Relaxed structures: PdSe6Br2

One point defect at a time was put into PdSe6Br2: Se vacancy (site 2 of 3); Se vacancy (site 3 of 3); Br vacancy. The perfect cell has 27 atoms. Its lattice was held, and the atoms relaxed.

PdSe6Br2 (P-1), relaxed in r2SCAN+D3(BJ):
{"group": "P-1", "cell": {"a": 4.396, "b": 7.596, "c": 8.025, "alpha": 66.28, "beta": 87.16, "gamma": 80.59}, "sites": [["Br", "2i", 0.4002, 0.8313, 0.8669], ["Pd", "1a", 0, 0, 0], ["Se", "2i", 0.0635, 0.5178, 0.7602], ["Se", "2i", 0.155, 0.7301, 0.2855], ["Se", "2i", 0.174, 0.2148, 0.488]]}

PdSe6Br2 (P-1), relaxed in rVV10:
{"group": "P-1", "cell": {"a": 4.379, "b": 7.676, "c": 8.062, "alpha": 112.68, "beta": 90.11, "gamma": 101.47}, "sites": [["Br", "2i", 0.4095, 0.1821, 0.8737], ["Pd", "1a", 0, 0, 0], ["Se", "2i", 0.0758, 0.4783, 0.7663], ["Se", "2i", 0.1556, 0.2786, 0.2914], ["Se", "2i", 0.1821, 0.7971, 0.4927]]}

PdSe6Br2 (P-1), relaxed in r2SCAN+D3(BJ)-ATM:
{"group": "P-1", "cell": {"a": 4.424, "b": 7.617, "c": 8.048, "alpha": 66.15, "beta": 86.87, "gamma": 80.73}, "sites": [["Br", "2i", 0.398, 0.8334, 0.8658], ["Pd", "1a", 0, 0, 0], ["Se", "2i", 0.0616, 0.5176, 0.7593], ["Se", "2i", 0.1552, 0.7308, 0.2844], ["Se", "2i", 0.1722, 0.216, 0.4882]]}

A neutral Se vacancy (site 2 of 3) in PdSe6Br2 (P-1), 27-atom cell, relaxed in r2SCAN+D3(BJ):
26
Lattice="-3.623 4.2812 -7.3137 3.9369 -3.2019 -7.3802 -5.6265 -7.5013 0.0508" pbc="T T T"
Pd 0.296 1.073 -14.635
Se -0.574 -2.049 -12.728
Se 0.738 -0.037 -12.528
Se -4.077 -3.333 -11.054
Se 0.36 -3.246 -10.948
Se -0.552 1.095 -10.854
Se -1.853 -6.321 -10.83
Se -3.821 -0.089 -10.016
Se -5.232 -1.994 -9.446
Se -0.86 -2.146 -9.179
Se -0.917 -7.518 -9.064
Se 0.344 -0.052 -9.041
Br -2.015 2.706 -8.219
Br -3.282 -4.758 -8.135
Br 1.017 -4.891 -7.998
Pd -4.797 -3.011 -7.27
Pd -0.32 -3.081 -7.001
Br -6.366 -1.364 -6.356
Br -3.3 -9.105 -6.3
Br -1.889 -1.29 -6.279
Se -1.432 -6.556 -5.517
Se -5.768 -6.269 -5.488
Se -4.524 -4.208 -5.165
Se -1.108 -4.18 -4.902
Se -4.855 -7.462 -3.686
Se -6.107 -6.364 -1.974

A neutral Se vacancy (site 2 of 3) in PdSe6Br2 (P-1), 27-atom cell, relaxed in rVV10:
26
Lattice="-3.2581 4.2625 -7.2858 4.1206 -3.1098 -7.5938 -5.7419 -7.6434 0.2861" pbc="T T T"
Pd 0.85 1.125 -14.828
Se -0.202 -2.075 -12.893
Se 1.183 -0.029 -12.663
Se 0.756 -3.304 -11.056
Se -3.689 -3.4 -10.952
Se -0.173 1.186 -11.013
Se -1.584 -6.264 -10.874
Se -3.49 -0.007 -9.897
Se -4.932 -2.005 -9.379
Se -0.531 -2.123 -9.314
Se 0.722 0.023 -9.136
Se -0.638 -7.48 -9.04
Br -1.684 2.572 -8.228
Br 1.25 -4.961 -8.056
Br -3.071 -4.885 -8.049
Pd -4.584 -3.074 -7.151
Pd -0.105 -3.08 -7.06
Br -1.719 -1.231 -6.384
Br -3.216 -9.098 -6.268
Br -6.193 -1.416 -6.194
Se -1.389 -6.589 -5.52
Se -5.699 -6.42 -5.365
Se -4.392 -4.313 -4.995
Se -1.02 -4.136 -4.942
Se -4.803 -7.649 -3.489
Se -6.096 -6.458 -1.791

A neutral Se vacancy (site 2 of 3) in PdSe6Br2 (P-1), 27-atom cell, relaxed in r2SCAN+D3(BJ)-ATM:
26
Lattice="-3.6771 4.2954 -7.3373 3.9434 -3.2224 -7.3838 -5.6524 -7.5164 0.0278" pbc="T T T"
Pd 0.246 1.07 -14.66
Se -0.604 -2.058 -12.745
Se 0.702 -0.04 -12.555
Se -4.14 -3.346 -11.098
Se 0.324 -3.249 -10.96
Se -1.885 -6.352 -10.867
Se -0.586 1.085 -10.872
Se -3.88 -0.107 -10.071
Se -5.29 -2.008 -9.485
Se -0.892 -2.15 -9.186
Se -0.953 -7.547 -9.098
Se 0.313 -0.056 -9.058
Br -3.327 -4.762 -8.174
Br -2.063 2.733 -8.244
Br 0.99 -4.901 -8.014
Pd -4.846 -3.02 -7.308
Pd -0.347 -3.096 -7.012
Br -6.41 -1.368 -6.392
Br -3.332 -9.149 -6.322
Br -1.906 -1.303 -6.275
Se -1.444 -6.59 -5.539
Se -5.807 -6.279 -5.515
Se -4.564 -4.215 -5.203
Se -1.133 -4.211 -4.923
Se -4.892 -7.466 -3.713
Se -6.146 -6.377 -1.995

A neutral Se vacancy (site 3 of 3) in PdSe6Br2 (P-1), 27-atom cell, relaxed in r2SCAN+D3(BJ):
26
Lattice="-3.623 4.2812 -7.3137 3.9369 -3.2019 -7.3802 -5.6265 -7.5013 0.0508" pbc="T T T"
Se -0.6 -2.067 -12.865
Se 0.767 -0.092 -12.657
Se -4.495 -2.234 -11.788
Se 0.207 -3.268 -11.04
Se -0.424 1.105 -10.954
Se -5.387 -1.791 -9.574
Se -0.984 -2.103 -9.324
Se 0.393 -0.112 -9.133
Se -4.031 0.097 -8.985
Br -3.323 -4.777 -8.574
Br -2.073 2.558 -8.328
Br 0.862 -5.032 -8.184
Pd -4.85 -3.142 -7.592
Pd -0.605 -3.32 -7.202
Br -6.384 -1.55 -6.469
Br -3.224 -9.121 -6.434
Br -2.012 -1.532 -6.265
Se -5.559 -6.358 -5.653
Se -4.328 -4.294 -5.471
Se -0.019 -4.271 -5.028
Se -4.695 -7.488 -3.818
Se -5.651 -3.226 -3.747
Se -1.246 -2.975 -3.468
Se -6.088 -6.461 -2.146
Se -4.903 -4.371 -1.865
Pd 0.002 -0.059 -0.076

A neutral Se vacancy (site 3 of 3) in PdSe6Br2 (P-1), 27-atom cell, relaxed in rVV10:
26
Lattice="-3.2581 4.2625 -7.2858 4.1206 -3.1098 -7.5938 -5.7419 -7.6434 0.2861" pbc="T T T"
Se -0.213 -2.084 -13.038
Se 1.214 -0.058 -12.774
Se 0.602 -3.304 -11.143
Se -0.043 1.217 -11.095
Se -5.091 -1.849 -9.555
Se -0.646 -2.08 -9.432
Se 0.761 -0.015 -9.196
Se -3.617 0.024 -8.935
Br -3.106 -4.939 -8.423
Br 1.176 -5.043 -8.303
Br -1.707 2.502 -8.303
Pd -4.665 -3.217 -7.503
Pd -0.353 -3.344 -7.274
Br -3.108 -9.05 -6.35
Br -6.19 -1.539 -6.349
Br -1.799 -1.52 -6.314
Se -5.535 -6.499 -5.491
Se -4.237 -4.396 -5.308
Se 0.117 -4.393 -5.044
Se -0.967 -6.624 -4.571
Se -4.686 -7.659 -3.585
Se -5.588 -3.223 -3.588
Se -1.136 -2.978 -3.521
Se -6.111 -6.518 -1.929
Se -4.831 -4.395 -1.641
Pd 0.008 -0.031 -0.048

A neutral Se vacancy (site 3 of 3) in PdSe6Br2 (P-1), 27-atom cell, relaxed in r2SCAN+D3(BJ)-ATM:
26
Lattice="-3.6771 4.2954 -7.3373 3.9434 -3.2224 -7.3838 -5.6524 -7.5164 0.0278" pbc="T T T"
Se -0.64 -2.082 -12.885
Se 0.728 -0.106 -12.688
Se -4.559 -2.223 -11.819
Se 0.166 -3.281 -11.059
Se -0.46 1.085 -10.978
Se -5.447 -1.787 -9.6
Se -1.02 -2.117 -9.337
Se 0.36 -0.127 -9.157
Se -4.093 0.106 -9.016
Br -3.37 -4.774 -8.619
Br -2.121 2.571 -8.358
Br 0.83 -5.051 -8.197
Pd -4.899 -3.147 -7.625
Pd -0.63 -3.331 -7.214
Br -3.249 -9.169 -6.463
Br -6.439 -1.564 -6.501
Br -2.035 -1.543 -6.275
Se -5.588 -6.371 -5.686
Se -4.367 -4.299 -5.507
Se -0.033 -4.275 -5.04
Se -4.723 -7.497 -3.85
Se -5.695 -3.243 -3.779
Se -1.257 -2.981 -3.473
Se -6.121 -6.482 -2.173
Se -4.945 -4.385 -1.898
Pd 0.003 -0.065 -0.08

A neutral Br vacancy in PdSe6Br2 (P-1), 27-atom cell, spin-polarized, relaxed in r2SCAN+D3(BJ):
26
Lattice="-3.623 4.2812 -7.3137 3.9369 -3.2019 -7.3802 -5.6265 -7.5013 0.0508" pbc="T T T"
Pd -5.144 -5.862 -14.277
Se -0.243 -1.757 -12.914
Se 0.81 0.297 -12.334
Se -3.984 -3.439 -11.254
Se 0.505 -3.062 -11.113
Se -0.745 1.161 -10.724
Se -5.322 -2.373 -9.588
Se -0.976 -2.166 -9.46
Se -4.08 -0.365 -9.172
Se 0.078 -0.069 -8.925
Br -3.317 -5.089 -8.375
Br 1.3 -4.731 -8.407
Pd -4.837 -3.403 -7.467
Pd -0.425 -3.284 -7.395
Br -6.467 -1.788 -6.596
Br -2.109 -1.799 -6.346
Br 1.989 -1.466 -6.163
Se -1.243 -6.456 -5.694
Se -5.842 -6.263 -5.432
Se 0.072 -4.468 -5.346
Se -4.342 -4.415 -5.317
Se -5.388 -3.041 -3.661
Se -5.095 -7.434 -3.556
Se -1.203 -3.349 -3.648
Se -6.057 -6.09 -1.812
Se -4.577 -4.21 -1.822

A neutral Br vacancy in PdSe6Br2 (P-1), 27-atom cell, spin-polarized, relaxed in rVV10:
26
Lattice="-3.2581 4.2625 -7.2858 4.1206 -3.1098 -7.5938 -5.7419 -7.6434 0.2861" pbc="T T T"
Pd -4.724 -6.376 -14.479
Se 1.321 -0.012 -12.69
Se 0.748 -3.261 -11.178
Se -3.75 -3.416 -11.061
Se -0.131 1.203 -11.092
Se -1.454 -6.271 -10.993
Se -0.646 -2.097 -9.535
Se -5.065 -2.184 -9.413
Se 0.58 0.027 -9.139
Se -3.651 -0.207 -8.986
Br 1.422 -4.875 -8.393
Br -3.161 -5.038 -8.225
Pd -0.183 -3.224 -7.383
Pd -4.689 -3.31 -7.25
Br -1.777 -1.565 -6.362
Br -6.262 -1.629 -6.27
Br -3.244 -8.932 -6.224
Se -1.3 -6.409 -5.644
Se -5.619 -6.424 -5.461
Se -4.136 1.077 -5.507
Se 0.181 -4.437 -5.263
Se -4.275 -4.404 -5.076
Se -1.074 -3.155 -3.574
Se -4.887 -7.653 -3.528
Se -6.071 -6.44 -1.761
Se -4.714 -4.379 -1.534

A neutral Br vacancy in PdSe6Br2 (P-1), 27-atom cell, spin-polarized, relaxed in r2SCAN+D3(BJ)-ATM:
26
Lattice="-3.6771 4.2954 -7.3373 3.9434 -3.2224 -7.3838 -5.6524 -7.5164 0.0278" pbc="T T T"
Pd -5.225 -5.826 -14.294
Se -0.268 -1.728 -12.925
Se 0.763 0.334 -12.331
Se -4.018 -3.457 -11.309
Se 0.477 -3.047 -11.132
Se -0.802 1.164 -10.716
Se -5.375 -2.413 -9.642
Se -1.014 -2.173 -9.474
Se -4.153 -0.394 -9.219
Se 0.03 -0.074 -8.926
Br -3.341 -5.11 -8.426
Br 1.284 -4.726 -8.437
Pd -4.883 -3.441 -7.522
Pd -0.452 -3.299 -7.416
Br -6.545 -1.846 -6.664
Br -2.15 -1.833 -6.358
Br 1.952 -1.498 -6.143
Se -1.223 -6.487 -5.725
Se -5.896 -6.278 -5.442
Se 0.067 -4.483 -5.371
Se -4.374 -4.444 -5.368
Se -1.223 -3.388 -3.667
Se -5.395 -3.049 -3.713
Se -5.151 -7.436 -3.559
Se -4.594 -4.208 -1.863
Se -6.094 -6.07 -1.818
